Relaxed structures: Ga4NP3

Hydrostatic pressure was applied to Ga4NP3. The atoms and the lattice relaxed at each pressure.

Ga4NP3 (P3m1), relaxed in vdW-DF3-opt1 (Quantum ESPRESSO):
{"group": "P3m1", "cell": {"a": 3.697, "c": 12.162}, "sites": [["Ga", "1b", "1/3", "2/3", 0.024], ["Ga", "1b", "1/3", "2/3", 0.493], ["Ga", "1c", "2/3", "1/3", 0.228], ["Ga", "1c", "2/3", "1/3", 0.7578], ["N", "1b", "1/3", "2/3", 0.1855], ["P", "1b", "1/3", "2/3", 0.6865], ["P", "1c", "2/3", "1/3", 0.4224], ["P", "1c", "2/3", "1/3", 0.9509]]}

Ga4NP3 (P3m1), at 3 GPa, relaxed in r2SCAN (VASP):
{"group": "P3m1", "cell": {"a": 3.658, "c": 12.05}, "sites": [["Ga", "1b", "1/3", "2/3", 0.0242], ["Ga", "1b", "1/3", "2/3", 0.4929], ["Ga", "1c", "2/3", "1/3", 0.2281], ["Ga", "1c", "2/3", "1/3", 0.7577], ["N", "1b", "1/3", "2/3", 0.1861], ["P", "1b", "1/3", "2/3", 0.6862], ["P", "1c", "2/3", "1/3", 0.4221], ["P", "1c", "2/3", "1/3", 0.9506]]}

Ga4NP3 (P3m1), at 3 GPa, relaxed in PBEsol (Quantum ESPRESSO):
{"group": "P3m1", "cell": {"a": 3.647, "c": 12.021}, "sites": [["Ga", "1b", "1/3", "2/3", 0.0245], ["Ga", "1b", "1/3", "2/3", 0.493], ["Ga", "1c", "2/3", "1/3", 0.2275], ["Ga", "1c", "2/3", "1/3", 0.758], ["N", "1b", "1/3", "2/3", 0.1865], ["P", "1b", "1/3", "2/3", 0.6861], ["P", "1c", "2/3", "1/3", 0.4217], ["P", "1c", "2/3", "1/3", 0.9507]]}

Ga4NP3 (P3m1), at 3 GPa, relaxed in vdW-DF3-opt1 (Quantum ESPRESSO):
{"group": "P3m1", "cell": {"a": 3.657, "c": 12.057}, "sites": [["Ga", "1b", "1/3", "2/3", 0.0243], ["Ga", "1b", "1/3", "2/3", 0.4931], ["Ga", "1c", "2/3", "1/3", 0.2279], ["Ga", "1c", "2/3", "1/3", 0.758], ["N", "1b", "1/3", "2/3", 0.1862], ["P", "1b", "1/3", "2/3", 0.6861], ["P", "1c", "2/3", "1/3", 0.4219], ["P", "1c", "2/3", "1/3", 0.9506]]}

Ga4NP3 (P3m1), at 6 GPa, relaxed in r2SCAN (VASP):
{"group": "P3m1", "cell": {"a": 3.626, "c": 11.962}, "sites": [["Ga", "1b", "1/3", "2/3", 0.0244], ["Ga", "1b", "1/3", "2/3", 0.493], ["Ga", "1c", "2/3", "1/3", 0.228], ["Ga", "1c", "2/3", "1/3", 0.7579], ["N", "1b", "1/3", "2/3", 0.1866], ["P", "1b", "1/3", "2/3", 0.6859], ["P", "1c", "2/3", "1/3", 0.4217], ["P", "1c", "2/3", "1/3", 0.9504]]}

Ga4NP3 (P3m1), at 6 GPa, relaxed in PBEsol (Quantum ESPRESSO):
{"group": "P3m1", "cell": {"a": 3.612, "c": 11.934}, "sites": [["Ga", "1b", "1/3", "2/3", 0.0248], ["Ga", "1b", "1/3", "2/3", 0.4931], ["Ga", "1c", "2/3", "1/3", 0.2274], ["Ga", "1c", "2/3", "1/3", 0.7582], ["N", "1b", "1/3", "2/3", 0.1871], ["P", "1b", "1/3", "2/3", 0.6857], ["P", "1c", "2/3", "1/3", 0.4213], ["P", "1c", "2/3", "1/3", 0.9504]]}

Ga4NP3 (P3m1), at 6 GPa, relaxed in vdW-DF3-opt1 (Quantum ESPRESSO):
{"group": "P3m1", "cell": {"a": 3.621, "c": 11.966}, "sites": [["Ga", "1b", "1/3", "2/3", 0.0245], ["Ga", "1b", "1/3", "2/3", 0.4932], ["Ga", "1c", "2/3", "1/3", 0.2277], ["Ga", "1c", "2/3", "1/3", 0.7581], ["N", "1b", "1/3", "2/3", 0.1868], ["P", "1b", "1/3", "2/3", 0.6858], ["P", "1c", "2/3", "1/3", 0.4215], ["P", "1c", "2/3", "1/3", 0.9504]]}

Ga4NP3 (P3m1), at 12 GPa, relaxed in r2SCAN (VASP):
{"group": "P3m1", "cell": {"a": 3.567, "c": 11.816}, "sites": [["Ga", "1b", "1/3", "2/3", 0.0248], ["Ga", "1b", "1/3", "2/3", 0.4934], ["Ga", "1c", "2/3", "1/3", 0.2277], ["Ga", "1c", "2/3", "1/3", 0.7582], ["N", "1b", "1/3", "2/3", 0.1875], ["P", "1b", "1/3", "2/3", 0.6855], ["P", "1c", "2/3", "1/3", 0.421], ["P", "1c", "2/3", "1/3", 0.95]]}

Ga4NP3 (P3m1), at 12 GPa, relaxed in PBEsol (Quantum ESPRESSO):
{"group": "P3m1", "cell": {"a": 3.552, "c": 11.79}, "sites": [["Ga", "1b", "1/3", "2/3", 0.0253], ["Ga", "1b", "1/3", "2/3", 0.4934], ["Ga", "1c", "2/3", "1/3", 0.2272], ["Ga", "1c", "2/3", "1/3", 0.7585], ["N", "1b", "1/3", "2/3", 0.1881], ["P", "1b", "1/3", "2/3", 0.6851], ["P", "1c", "2/3", "1/3", 0.4204], ["P", "1c", "2/3", "1/3", 0.95]]}

Ga4NP3 (P3m1), at 12 GPa, relaxed in vdW-DF3-opt1 (Quantum ESPRESSO):
{"group": "P3m1", "cell": {"a": 3.561, "c": 11.816}, "sites": [["Ga", "1b", "1/3", "2/3", 0.025], ["Ga", "1b", "1/3", "2/3", 0.4934], ["Ga", "1c", "2/3", "1/3", 0.2275], ["Ga", "1c", "2/3", "1/3", 0.7585], ["N", "1b", "1/3", "2/3", 0.1878], ["P", "1b", "1/3", "2/3", 0.6852], ["P", "1c", "2/3", "1/3", 0.4206], ["P", "1c", "2/3", "1/3", 0.9499]]}
